Relaxed structures: TiGeSi

Superlattices of TiGeSi and VGeSi were built with (001) interfaces. Each has n planes of Ti and then n of V, and n was varied. Indices refer to the conventional cell of the ordered crystal (F222). Each stands free: its atoms and lattice relaxed, so the two kinds of layer share one in-plane lattice. The two pure crystals are given unstrained, in the same structure.

TiVGe2Si2 (F222), 1 + 1 superlattice, relaxed in PBE:
{"group": "F222", "cell": {"a": 4.824, "b": 8.338, "c": 8.61}, "sites": [["Ge", "8f", 0, 0.1646, 0], ["Si", "8i", 0.25, 0.0873, 0.25], ["Ti", "4d", 0.25, 0.25, 0.75], ["V", "4b", 0, 0, 0.5]]}

VGeSi (F222), relaxed in PBE:
{"group": "F222", "cell": {"a": 4.686, "b": 8.282, "c": 8.541}, "sites": [["Ge", "8f", 0, 0.1625, 0], ["Si", "8i", 0.25, 0.0876, 0.25], ["V", "4b", 0, 0, 0.5], ["V", "4d", 0.25, 0.25, 0.75]]}
